Relaxed structures: Ta5CN4

In Ta5CN4, one N atom in 16 (site 2 of 2) was replaced by B, F or P. All runs used one cell of 40 atoms, in which the atoms and the lattice relaxed.

Ta5CN4 (P-6m2), relaxed in r2SCAN:
{"group": "P-6m2", "cell": {"a": 2.957, "c": 14.388}, "sites": [["C", "1c", "1/3", "2/3", 0], ["N", "2h", "1/3", "2/3", 0.2023], ["N", "2h", "1/3", "2/3", 0.4003], ["Ta", "1f", "2/3", "1/3", 0.5], ["Ta", "2i", "2/3", "1/3", 0.0986], ["Ta", "2i", "2/3", "1/3", 0.2999]]}

Ta5CN4 (P-6m2), relaxed in PBEsol:
{"group": "P-6m2", "cell": {"a": 2.943, "c": 14.321}, "sites": [["C", "1c", "1/3", "2/3", 0], ["N", "2h", "1/3", "2/3", 0.2023], ["N", "2h", "1/3", "2/3", 0.4003], ["Ta", "1f", "2/3", "1/3", 0.5], ["Ta", "2i", "2/3", "1/3", 0.0989], ["Ta", "2i", "2/3", "1/3", 0.3]]}

Ta5CN4 (P-6m2), relaxed in r2SCAN+SOC:
{"group": "P-6m2", "cell": {"a": 2.956, "c": 14.379}, "sites": [["C", "1c", "1/3", "2/3", 0], ["N", "2h", "1/3", "2/3", 0.2023], ["N", "2h", "1/3", "2/3", 0.4003], ["Ta", "1f", "2/3", "1/3", 0.5], ["Ta", "2i", "2/3", "1/3", 0.0986], ["Ta", "2i", "2/3", "1/3", 0.2999]]}

Ta5CN4 (P-6m2), relaxed in HSE06:
{"group": "P-6m2", "cell": {"a": 2.949, "c": 14.342}, "sites": [["C", "1c", "1/3", "2/3", 0], ["N", "2h", "1/3", "2/3", 0.2021], ["N", "2h", "1/3", "2/3", 0.4003], ["Ta", "1f", "2/3", "1/3", 0.5], ["Ta", "2i", "2/3", "1/3", 0.0986], ["Ta", "2i", "2/3", "1/3", 0.2999]]}

Ta5CN4 (P-6m2), relaxed in HISS:
{"group": "P-6m2", "cell": {"a": 2.94, "c": 14.302}, "sites": [["C", "1c", "1/3", "2/3", 0], ["N", "2h", "1/3", "2/3", 0.202], ["N", "2h", "1/3", "2/3", 0.4003], ["Ta", "1f", "2/3", "1/3", 0.5], ["Ta", "2i", "2/3", "1/3", 0.0985], ["Ta", "2i", "2/3", "1/3", 0.2999]]}

B substituting for N (site 2 of 2) in Ta5CN4 (P-6m2), 1 in 16, relaxed in r2SCAN:
{"group": "P3m1", "cell": {"a": 5.939, "c": 14.383}, "sites": [["B", "1a", 0, 0, 0.4003], ["C", "1a", 0, 0, 0.9997], ["C", "3d", 0.0002, 0.5001, 0.9998], ["N", "1a", 0, 0, 0.2003], ["N", "1a", 0, 0, 0.6016], ["N", "1a", 0, 0, 0.798], ["N", "3d", 0.0001, 0.5001, 0.7979], ["N", "3d", 0.0011, 0.5006, 0.4002], ["N", "3d", 0.5016, 0.0032, 0.2011], ["N", "3d", 0.5017, 0.0033, 0.6012], ["Ta", "1c", "2/3", "1/3", 0.0985], ["Ta", "1c", "2/3", "1/3", 0.3001], ["Ta", "1c", "2/3", "1/3", 0.5001], ["Ta", "1c", "2/3", "1/3", 0.7002], ["Ta", "1c", "2/3", "1/3", 0.9014], ["Ta", "3d", 0.1665, 0.3329, 0.0984], ["Ta", "3d", 0.1665, 0.3331, 0.7002], ["Ta", "3d", 0.1667, 0.3334, 0.9014], ["Ta", "3d", 0.1668, 0.3336, 0.3001], ["Ta", "3d", 0.1669, 0.3339, 0.4998]]}

B substituting for N (site 2 of 2) in Ta5CN4 (P-6m2), 1 in 16, relaxed in PBEsol:
{"group": "P3m1", "cell": {"a": 5.909, "c": 14.32}, "sites": [["B", "1a", 0, 0, 0.4003], ["C", "1a", 0, 0, 0.9997], ["C", "3d", 0.0002, 0.5001, 0.9997], ["N", "1a", 0, 0, 0.2005], ["N", "1a", 0, 0, 0.6013], ["N", "1a", 0, 0, 0.7979], ["N", "3d", 0.0002, 0.5001, 0.7978], ["N", "3d", 0.0009, 0.5005, 0.4003], ["N", "3d", 0.5016, 0.0032, 0.201], ["N", "3d", 0.5016, 0.0032, 0.6012], ["Ta", "1c", "2/3", "1/3", 0.0987], ["Ta", "1c", "2/3", "1/3", 0.3001], ["Ta", "1c", "2/3", "1/3", 0.5001], ["Ta", "1c", "2/3", "1/3", 0.7002], ["Ta", "1c", "2/3", "1/3", 0.901], ["Ta", "3d", 0.1665, 0.3329, 0.0987], ["Ta", "3d", 0.1666, 0.3331, 0.7002], ["Ta", "3d", 0.1667, 0.3334, 0.901], ["Ta", "3d", 0.1671, 0.3343, 0.2999], ["Ta", "3d", 0.1672, 0.3344, 0.5001]]}

B substituting for N (site 2 of 2) in Ta5CN4 (P-6m2), 1 in 16, relaxed in r2SCAN+SOC:
{"group": "P3m1", "cell": {"a": 5.937, "c": 14.372}, "sites": [["B", "1a", 0, 0, 0.4003], ["C", "1a", 0, 0, 0.9997], ["C", "3d", 0.0003, 0.5001, 0.9998], ["N", "1a", 0, 0, 0.2002], ["N", "1a", 0, 0, 0.6017], ["N", "1a", 0, 0, 0.798], ["N", "3d", 0.0001, 0.5001, 0.7979], ["N", "3d", 0.0012, 0.5006, 0.4002], ["N", "3d", 0.5016, 0.0032, 0.201], ["N", "3d", 0.5016, 0.0033, 0.6012], ["Ta", "1c", "2/3", "1/3", 0.0984], ["Ta", "1c", "2/3", "1/3", 0.3], ["Ta", "1c", "2/3", "1/3", 0.5], ["Ta", "1c", "2/3", "1/3", 0.7003], ["Ta", "1c", "2/3", "1/3", 0.9014], ["Ta", "3d", 0.1664, 0.3329, 0.0984], ["Ta", "3d", 0.1665, 0.3331, 0.7002], ["Ta", "3d", 0.1667, 0.3334, 0.9014], ["Ta", "3d", 0.1668, 0.3337, 0.3], ["Ta", "3d", 0.167, 0.3339, 0.4998]]}

B substituting for N (site 2 of 2) in Ta5CN4 (P-6m2), 1 in 16, relaxed in HSE06:
{"group": "P3m1", "cell": {"a": 5.923, "c": 14.338}, "sites": [["B", "1a", 0, 0, 0.4001], ["C", "1a", 0, 0, 0.9998], ["C", "3d", 0.0003, 0.5001, 0.9998], ["N", "1a", 0, 0, 0.2], ["N", "1a", 0, 0, 0.6016], ["N", "1a", 0, 0, 0.7984], ["N", "3d", 0, 0.5, 0.7983], ["N", "3d", 0.0011, 0.5005, 0.4], ["N", "3d", 0.5016, 0.0032, 0.2008], ["N", "3d", 0.5017, 0.0034, 0.6012], ["Ta", "1c", "2/3", "1/3", 0.0984], ["Ta", "1c", "2/3", "1/3", 0.3], ["Ta", "1c", "2/3", "1/3", 0.5001], ["Ta", "1c", "2/3", "1/3", 0.7003], ["Ta", "1c", "2/3", "1/3", 0.9014], ["Ta", "3d", 0.1665, 0.333, 0.0984], ["Ta", "3d", 0.1665, 0.3331, 0.7003], ["Ta", "3d", 0.1667, 0.3334, 0.9014], ["Ta", "3d", 0.1668, 0.3335, 0.3], ["Ta", "3d", 0.167, 0.334, 0.4999]]}

B substituting for N (site 2 of 2) in Ta5CN4 (P-6m2), 1 in 16, relaxed in HISS:
{"group": "P3m1", "cell": {"a": 5.906, "c": 14.298}, "sites": [["B", "1a", 0, 0, 0.4], ["C", "1a", 0, 0, 0.9998], ["C", "3d", 0.0003, 0.5002, 0.9999], ["N", "1a", 0, 0, 0.1997], ["N", "1a", 0, 0, 0.6017], ["N", "1a", 0, 0, 0.7986], ["N", "3d", 0.0014, 0.5007, 0.3999], ["N", "3d", 0.5, 0, 0.7985], ["N", "3d", 0.5015, 0.0031, 0.2006], ["N", "3d", 0.5017, 0.0033, 0.6012], ["Ta", "1c", "2/3", "1/3", 0.0983], ["Ta", "1c", "2/3", "1/3", 0.3], ["Ta", "1c", "2/3", "1/3", 0.5], ["Ta", "1c", "2/3", "1/3", 0.7003], ["Ta", "1c", "2/3", "1/3", 0.9015], ["Ta", "3d", 0.1665, 0.333, 0.3], ["Ta", "3d", 0.1665, 0.3331, 0.7003], ["Ta", "3d", 0.1665, 0.3331, 0.0983], ["Ta", "3d", 0.1667, 0.3334, 0.9015], ["Ta", "3d", 0.1668, 0.3337, 0.4998]]}

F substituting for N (site 2 of 2) in Ta5CN4 (P-6m2), 1 in 16, relaxed in r2SCAN:
{"group": "P3m1", "cell": {"a": 5.92, "c": 14.486}, "sites": [["C", "1a", 0, 0, 0.9995], ["C", "3d", 0.5001, 0.0001, 0.9995], ["F", "1a", 0, 0, 0.4005], ["N", "1a", 0, 0, 0.2041], ["N", "1a", 0, 0, 0.5987], ["N", "1a", 0, 0, 0.7971], ["N", "3d", 0.0015, 0.5008, 0.6001], ["N", "3d", 0.0021, 0.5011, 0.2024], ["N", "3d", 0.0033, 0.5016, 0.401], ["N", "3d", 0.5, 0.0001, 0.7971], ["Ta", "1c", "2/3", "1/3", 0.0969], ["Ta", "1c", "2/3", "1/3", 0.3001], ["Ta", "1c", "2/3", "1/3", 0.5002], ["Ta", "1c", "2/3", "1/3", 0.7015], ["Ta", "1c", "2/3", "1/3", 0.9015], ["Ta", "3d", 0.1663, 0.3326, 0.7014], ["Ta", "3d", 0.1664, 0.3327, 0.0969], ["Ta", "3d", 0.1667, 0.3335, 0.9015], ["Ta", "3d", 0.1715, 0.3429, 0.2961], ["Ta", "3d", 0.1717, 0.3434, 0.5039]]}

F substituting for N (site 2 of 2) in Ta5CN4 (P-6m2), 1 in 16, relaxed in PBEsol:
{"group": "P3m1", "cell": {"a": 5.894, "c": 14.405}, "sites": [["C", "1a", 0, 0, 0.9995], ["C", "3d", 0.5001, 0.0001, 0.9995], ["F", "1a", 0, 0, 0.4001], ["N", "1a", 0, 0, 0.2033], ["N", "1a", 0, 0, 0.5992], ["N", "1a", 0, 0, 0.7976], ["N", "3d", 0.0013, 0.5006, 0.6006], ["N", "3d", 0.0019, 0.5009, 0.2016], ["N", "3d", 0.0033, 0.5016, 0.4007], ["N", "3d", 0.5, 0.0001, 0.7976], ["Ta", "1c", "2/3", "1/3", 0.0974], ["Ta", "1c", "2/3", "1/3", 0.3001], ["Ta", "1c", "2/3", "1/3", 0.5002], ["Ta", "1c", "2/3", "1/3", 0.7014], ["Ta", "1c", "2/3", "1/3", 0.9013], ["Ta", "3d", 0.1663, 0.3325, 0.7013], ["Ta", "3d", 0.1663, 0.3327, 0.0974], ["Ta", "3d", 0.1667, 0.3335, 0.9012], ["Ta", "3d", 0.1713, 0.3427, 0.2963], ["Ta", "3d", 0.1716, 0.3431, 0.5037]]}

F substituting for N (site 2 of 2) in Ta5CN4 (P-6m2), 1 in 16, relaxed in r2SCAN+SOC:
{"group": "P3m1", "cell": {"a": 5.918, "c": 14.479}, "sites": [["C", "1a", 0, 0, 0.9995], ["C", "3d", 0.5001, 0.0001, 0.9995], ["F", "1a", 0, 0, 0.4004], ["N", "1a", 0, 0, 0.2041], ["N", "1a", 0, 0, 0.5987], ["N", "1a", 0, 0, 0.7971], ["N", "3d", 0.0015, 0.5007, 0.6001], ["N", "3d", 0.0021, 0.501, 0.2024], ["N", "3d", 0.0033, 0.5016, 0.401], ["N", "3d", 0.5, 0.0001, 0.7971], ["Ta", "1c", "2/3", "1/3", 0.0969], ["Ta", "1c", "2/3", "1/3", 0.3001], ["Ta", "1c", "2/3", "1/3", 0.5002], ["Ta", "1c", "2/3", "1/3", 0.7015], ["Ta", "1c", "2/3", "1/3", 0.9015], ["Ta", "3d", 0.1663, 0.3326, 0.7014], ["Ta", "3d", 0.1664, 0.3327, 0.0969], ["Ta", "3d", 0.1667, 0.3335, 0.9015], ["Ta", "3d", 0.1715, 0.343, 0.2961], ["Ta", "3d", 0.1717, 0.3434, 0.5039]]}

F substituting for N (site 2 of 2) in Ta5CN4 (P-6m2), 1 in 16, relaxed in HSE06:
{"group": "P3m1", "cell": {"a": 5.903, "c": 14.447}, "sites": [["C", "1a", 0, 0, 0.9995], ["C", "3d", 0.5, 0, 0.9995], ["F", "1a", 0, 0, 0.4007], ["N", "1a", 0, 0, 0.2044], ["N", "1a", 0, 0, 0.5985], ["N", "1a", 0, 0, 0.797], ["N", "3d", 0.0017, 0.5009, 0.5998], ["N", "3d", 0.0023, 0.5012, 0.2027], ["N", "3d", 0.0035, 0.5017, 0.4012], ["N", "3d", 0.5001, 0.0001, 0.7969], ["Ta", "1c", "2/3", "1/3", 0.0969], ["Ta", "1c", "2/3", "1/3", 0.3001], ["Ta", "1c", "2/3", "1/3", 0.5002], ["Ta", "1c", "2/3", "1/3", 0.7015], ["Ta", "1c", "2/3", "1/3", 0.9015], ["Ta", "3d", 0.1663, 0.3326, 0.7014], ["Ta", "3d", 0.1664, 0.3328, 0.0969], ["Ta", "3d", 0.1667, 0.3335, 0.9014], ["Ta", "3d", 0.1714, 0.3428, 0.2961], ["Ta", "3d", 0.1716, 0.3432, 0.5039]]}

F substituting for N (site 2 of 2) in Ta5CN4 (P-6m2), 1 in 16, relaxed in HISS:
{"group": "P3m1", "cell": {"a": 5.885, "c": 14.409}, "sites": [["C", "1a", 0, 0, 0.9994], ["C", "3d", 0.5001, 0.0001, 0.9995], ["F", "1a", 0, 0, 0.4008], ["N", "1a", 0, 0, 0.2046], ["N", "1a", 0, 0, 0.5983], ["N", "1a", 0, 0, 0.7969], ["N", "3d", 0.0017, 0.5009, 0.5995], ["N", "3d", 0.0022, 0.5011, 0.203], ["N", "3d", 0.0034, 0.5017, 0.4013], ["N", "3d", 0.5001, 0.0001, 0.7969], ["Ta", "1c", "2/3", "1/3", 0.0967], ["Ta", "1c", "2/3", "1/3", 0.3], ["Ta", "1c", "2/3", "1/3", 0.5002], ["Ta", "1c", "2/3", "1/3", 0.7016], ["Ta", "1c", "2/3", "1/3", 0.9016], ["Ta", "3d", 0.1663, 0.3327, 0.7016], ["Ta", "3d", 0.1664, 0.3328, 0.0967], ["Ta", "3d", 0.1667, 0.3335, 0.9016], ["Ta", "3d", 0.1713, 0.3426, 0.2959], ["Ta", "3d", 0.1715, 0.343, 0.504]]}

P substituting for N (site 2 of 2) in Ta5CN4 (P-6m2), 1 in 16, relaxed in r2SCAN:
{"group": "P3m1", "cell": {"a": 5.962, "c": 14.499}, "sites": [["C", "1a", 0, 0, 0.9987], ["C", "3d", 0.5002, 0.0004, 0.999], ["N", "1a", 0, 0, 0.1977], ["N", "1a", 0, 0, 0.6043], ["N", "1a", 0, 0, 0.7988], ["N", "3d", 0.0027, 0.5014, 0.4006], ["N", "3d", 0.5003, 0.0005, 0.7986], ["N", "3d", 0.5018, 0.0036, 0.6029], ["N", "3d", 0.5021, 0.0042, 0.1993], ["P", "1a", 0, 0, 0.4001], ["Ta", "1c", "2/3", "1/3", 0.0971], ["Ta", "1c", "2/3", "1/3", 0.2997], ["Ta", "1c", "2/3", "1/3", 0.5003], ["Ta", "1c", "2/3", "1/3", 0.7017], ["Ta", "1c", "2/3", "1/3", 0.9014], ["Ta", "3d", 0.166, 0.3319, 0.0964], ["Ta", "3d", 0.1662, 0.3323, 0.7022], ["Ta", "3d", 0.1668, 0.3336, 0.9014], ["Ta", "3d", 0.1729, 0.3458, 0.2952], ["Ta", "3d", 0.1731, 0.3461, 0.5046]]}

P substituting for N (site 2 of 2) in Ta5CN4 (P-6m2), 1 in 16, relaxed in PBEsol:
{"group": "P3m1", "cell": {"a": 5.933, "c": 14.434}, "sites": [["C", "1a", 0, 0, 0.9987], ["C", "3d", 0.5001, 0.0003, 0.9989], ["N", "1a", 0, 0, 0.198], ["N", "1a", 0, 0, 0.604], ["N", "1a", 0, 0, 0.7988], ["N", "3d", 0.0027, 0.5013, 0.4005], ["N", "3d", 0.5002, 0.0005, 0.7987], ["N", "3d", 0.502, 0.0039, 0.6032], ["N", "3d", 0.5022, 0.0045, 0.199], ["P", "1a", 0, 0, 0.4001], ["Ta", "1c", "2/3", "1/3", 0.0973], ["Ta", "1c", "2/3", "1/3", 0.2997], ["Ta", "1c", "2/3", "1/3", 0.5004], ["Ta", "1c", "2/3", "1/3", 0.7017], ["Ta", "1c", "2/3", "1/3", 0.9011], ["Ta", "3d", 0.1661, 0.3321, 0.0967], ["Ta", "3d", 0.1662, 0.3324, 0.7022], ["Ta", "3d", 0.1668, 0.3336, 0.901], ["Ta", "3d", 0.173, 0.346, 0.2951], ["Ta", "3d", 0.1732, 0.3463, 0.5048]]}

P substituting for N (site 2 of 2) in Ta5CN4 (P-6m2), 1 in 16, relaxed in r2SCAN+SOC:
{"group": "P3m1", "cell": {"a": 5.96, "c": 14.49}, "sites": [["C", "1a", 0, 0, 0.9987], ["C", "3d", 0.5002, 0.0004, 0.999], ["N", "1a", 0, 0, 0.1976], ["N", "1a", 0, 0, 0.6044], ["N", "1a", 0, 0, 0.7988], ["N", "3d", 0.0028, 0.5014, 0.4005], ["N", "3d", 0.5003, 0.0005, 0.7986], ["N", "3d", 0.5018, 0.0035, 0.6029], ["N", "3d", 0.5021, 0.0041, 0.1992], ["P", "1a", 0, 0, 0.4001], ["Ta", "1c", "2/3", "1/3", 0.0971], ["Ta", "1c", "2/3", "1/3", 0.2997], ["Ta", "1c", "2/3", "1/3", 0.5003], ["Ta", "1c", "2/3", "1/3", 0.7017], ["Ta", "1c", "2/3", "1/3", 0.9015], ["Ta", "3d", 0.166, 0.3319, 0.0963], ["Ta", "3d", 0.1661, 0.3323, 0.7023], ["Ta", "3d", 0.1668, 0.3336, 0.9014], ["Ta", "3d", 0.1729, 0.3458, 0.2952], ["Ta", "3d", 0.1731, 0.3461, 0.5046]]}

P substituting for N (site 2 of 2) in Ta5CN4 (P-6m2), 1 in 16, relaxed in HSE06:
{"group": "P3m1", "cell": {"a": 5.946, "c": 14.455}, "sites": [["C", "1a", 0, 0, 0.9987], ["C", "3d", 0.5002, 0.0004, 0.999], ["N", "1a", 0, 0, 0.1977], ["N", "1a", 0, 0, 0.6041], ["N", "1a", 0, 0, 0.7989], ["N", "3d", 0.0028, 0.5014, 0.4005], ["N", "3d", 0.5003, 0.0005, 0.7988], ["N", "3d", 0.5018, 0.0035, 0.6028], ["N", "3d", 0.502, 0.0041, 0.1992], ["P", "1a", 0, 0, 0.4001], ["Ta", "1c", "2/3", "1/3", 0.0972], ["Ta", "1c", "2/3", "1/3", 0.2997], ["Ta", "1c", "2/3", "1/3", 0.5003], ["Ta", "1c", "2/3", "1/3", 0.7016], ["Ta", "1c", "2/3", "1/3", 0.9014], ["Ta", "3d", 0.166, 0.3319, 0.0964], ["Ta", "3d", 0.1662, 0.3324, 0.7022], ["Ta", "3d", 0.1668, 0.3336, 0.9013], ["Ta", "3d", 0.1729, 0.3458, 0.2952], ["Ta", "3d", 0.1731, 0.3461, 0.5047]]}

P substituting for N (site 2 of 2) in Ta5CN4 (P-6m2), 1 in 16, relaxed in HISS:
{"group": "P3m1", "cell": {"a": 5.928, "c": 14.414}, "sites": [["C", "1a", 0, 0, 0.9987], ["C", "3d", 0.5002, 0.0004, 0.999], ["N", "1a", 0, 0, 0.1975], ["N", "1a", 0, 0, 0.6041], ["N", "1a", 0, 0, 0.7991], ["N", "3d", 0.0027, 0.5014, 0.4005], ["N", "3d", 0.5003, 0.0006, 0.7989], ["N", "3d", 0.5017, 0.0035, 0.6027], ["N", "3d", 0.502, 0.004, 0.1992], ["P", "1a", 0, 0, 0.4001], ["Ta", "1c", "2/3", "1/3", 0.0971], ["Ta", "1c", "2/3", "1/3", 0.2997], ["Ta", "1c", "2/3", "1/3", 0.5003], ["Ta", "1c", "2/3", "1/3", 0.7016], ["Ta", "1c", "2/3", "1/3", 0.9015], ["Ta", "3d", 0.1659, 0.3318, 0.0963], ["Ta", "3d", 0.1662, 0.3323, 0.7022], ["Ta", "3d", 0.1668, 0.3336, 0.9015], ["Ta", "3d", 0.1729, 0.3457, 0.2953], ["Ta", "3d", 0.173, 0.3459, 0.5046]]}
